Relaxed structures: Sc2SbTe

One point defect at a time was put into Sc2SbTe: Sc vacancy; Te-on-Sc antisite; Sb vacancy. The perfect cell has 28 atoms. Its lattice was held, and the atoms relaxed.

Sc2SbTe (R-3m), relaxed in r2SCAN+D3(BJ)-ATM:
{"group": "R-3m", "cell": {"a": 4.139, "c": 20.343}, "sites": [["Sb", "3a", 0, 0, 0], ["Sc", "6c", 0, 0, 0.2542], ["Te", "3b", 0, 0, 0.5]]}

A neutral Sc vacancy in Sc2SbTe (R-3m), 28-atom cell, relaxed in r2SCAN:
{"group": "R3", "cell": {"a": 11.007, "c": 20.457}, "sites": [["Sb", "3a", 0, 0, 0.8563], ["Sb", "9b", 0.0489, 0.8107, 0.5238], ["Sb", "9b", 0.1452, 0.4327, 0.8563], ["Sc", "3a", 0, 0, 0.6032], ["Sc", "9b", 0.0447, 0.8087, 0.2693], ["Sc", "9b", 0.0514, 0.8086, 0.7785], ["Sc", "9b", 0.1405, 0.4236, 0.1112], ["Sc", "9b", 0.1422, 0.4302, 0.6042], ["Te", "3a", 0, 0, 0.3582], ["Te", "9b", 0.047, 0.8082, 0.0232], ["Te", "9b", 0.1441, 0.4287, 0.3574]]}

A neutral Sc vacancy in Sc2SbTe (R-3m), 28-atom cell, relaxed in PBEsol:
{"group": "R3", "cell": {"a": 10.86, "c": 20.147}, "sites": [["Sb", "3a", 0, 0, 0.5719], ["Sb", "9b", 0.0441, 0.2283, 0.2403], ["Sb", "9b", 0.1443, 0.7162, 0.5714], ["Sc", "3a", 0, 0, 0.8247], ["Sc", "9b", 0.043, 0.2373, 0.4912], ["Sc", "9b", 0.0508, 0.2428, 0.9848], ["Sc", "9b", 0.1401, 0.7104, 0.8245], ["Sc", "9b", 0.1427, 0.7183, 0.3173], ["Te", "3a", 0, 0, 0.0704], ["Te", "9b", 0.0494, 0.2382, 0.7378], ["Te", "9b", 0.1443, 0.7116, 0.071]]}

A neutral Sc vacancy in Sc2SbTe (R-3m), 28-atom cell, relaxed in r2SCAN+D3(BJ)-ATM:
{"group": "R3", "cell": {"a": 10.95, "c": 20.343}, "sites": [["Sb", "3a", 0, 0, 0.8563], ["Sb", "9b", 0.049, 0.8107, 0.5238], ["Sb", "9b", 0.1462, 0.4342, 0.8559], ["Sc", "3a", 0, 0, 0.6034], ["Sc", "9b", 0.0444, 0.8082, 0.2697], ["Sc", "9b", 0.0515, 0.8087, 0.7783], ["Sc", "9b", 0.1406, 0.4236, 0.111], ["Sc", "9b", 0.1414, 0.4301, 0.6042], ["Te", "3a", 0, 0, 0.3582], ["Te", "9b", 0.0464, 0.8092, 0.0236], ["Te", "9b", 0.1442, 0.4286, 0.3574]]}

A neutral Te-on-Sc antisite in Sc2SbTe (R-3m), 28-atom cell, relaxed in r2SCAN:
{"group": "R3", "cell": {"a": 11.007, "c": 20.457}, "sites": [["Sb", "3a", 0, 0, 0.8584], ["Sb", "9b", 0.0424, 0.8041, 0.5227], ["Sb", "9b", 0.1021, 0.3789, 0.8576], ["Sc", "3a", 0, 0, 0.6004], ["Sc", "9b", 0.0418, 0.8224, 0.2564], ["Sc", "9b", 0.0436, 0.8117, 0.7746], ["Sc", "9b", 0.1443, 0.4381, 0.1084], ["Sc", "9b", 0.1646, 0.433, 0.6128], ["Te", "3a", 0, 0, 0.1622], ["Te", "3a", 0, 0, 0.3533], ["Te", "9b", 0.06, 0.8022, 0.0229], ["Te", "9b", 0.1447, 0.4278, 0.3532]]}

A neutral Te-on-Sc antisite in Sc2SbTe (R-3m), 28-atom cell, relaxed in PBEsol:
{"group": "R3", "cell": {"a": 10.86, "c": 20.147}, "sites": [["Sb", "3a", 0, 0, 0.5703], ["Sb", "9b", 0.0485, 0.4377, 0.9058], ["Sb", "9b", 0.1375, 0.7113, 0.5721], ["Sc", "3a", 0, 0, 0.828], ["Sc", "9b", 0.0403, 0.2259, 0.9875], ["Sc", "9b", 0.0634, 0.2328, 0.4819], ["Sc", "9b", 0.1457, 0.7087, 0.3223], ["Sc", "9b", 0.1533, 0.7086, 0.836], ["Te", "3a", 0, 0, 0.076], ["Te", "3a", 0, 0, 0.268], ["Te", "9b", 0.0516, 0.2412, 0.7431], ["Te", "9b", 0.1383, 0.7256, 0.0706]]}

A neutral Te-on-Sc antisite in Sc2SbTe (R-3m), 28-atom cell, relaxed in r2SCAN+D3(BJ)-ATM:
{"group": "R3", "cell": {"a": 10.95, "c": 20.343}, "sites": [["Sb", "3a", 0, 0, 0.8583], ["Sb", "9b", 0.0427, 0.804, 0.5227], ["Sb", "9b", 0.1025, 0.3795, 0.8573], ["Sc", "3a", 0, 0, 0.6004], ["Sc", "9b", 0.0419, 0.822, 0.257], ["Sc", "9b", 0.0437, 0.8119, 0.7743], ["Sc", "9b", 0.1448, 0.4385, 0.1082], ["Sc", "9b", 0.1643, 0.4332, 0.6129], ["Te", "3a", 0, 0, 0.1618], ["Te", "3a", 0, 0, 0.3532], ["Te", "9b", 0.0597, 0.803, 0.0233], ["Te", "9b", 0.1447, 0.4273, 0.353]]}

A neutral Sb vacancy in Sc2SbTe (R-3m), 28-atom cell, relaxed in r2SCAN:
{"group": "R-3", "cell": {"a": 11.007, "c": 20.457}, "sites": [["Sb", "18f", 0.0505, 0.809, 0.6665], ["Sc", "6c", 0, 0, 0.2561], ["Sc", "18f", 0.0472, 0.8059, 0.9184], ["Sc", "18f", 0.0492, 0.8097, 0.4121], ["Te", "3b", 0, 0, 0.5], ["Te", "18f", 0.0464, 0.8098, 0.1663]]}

A neutral Sb vacancy in Sc2SbTe (R-3m), 28-atom cell, relaxed in PBEsol:
{"group": "R-3", "cell": {"a": 10.86, "c": 20.147}, "sites": [["Sb", "18f", 0.0504, 0.241, 0.6667], ["Sc", "6c", 0, 0, 0.2546], ["Sc", "18f", 0.046, 0.2382, 0.9184], ["Sc", "18f", 0.0489, 0.2394, 0.4129], ["Te", "3b", 0, 0, 0.5], ["Te", "18f", 0.0456, 0.2375, 0.1669]]}

A neutral Sb vacancy in Sc2SbTe (R-3m), 28-atom cell, relaxed in r2SCAN+D3(BJ)-ATM:
{"group": "R-3", "cell": {"a": 10.95, "c": 20.343}, "sites": [["Sb", "18f", 0.0505, 0.8091, 0.6665], ["Sc", "6c", 0, 0, 0.2557], ["Sc", "18f", 0.0463, 0.808, 0.9189], ["Sc", "18f", 0.0491, 0.8096, 0.4124], ["Te", "3b", 0, 0, 0.5], ["Te", "18f", 0.0457, 0.8087, 0.1667]]}
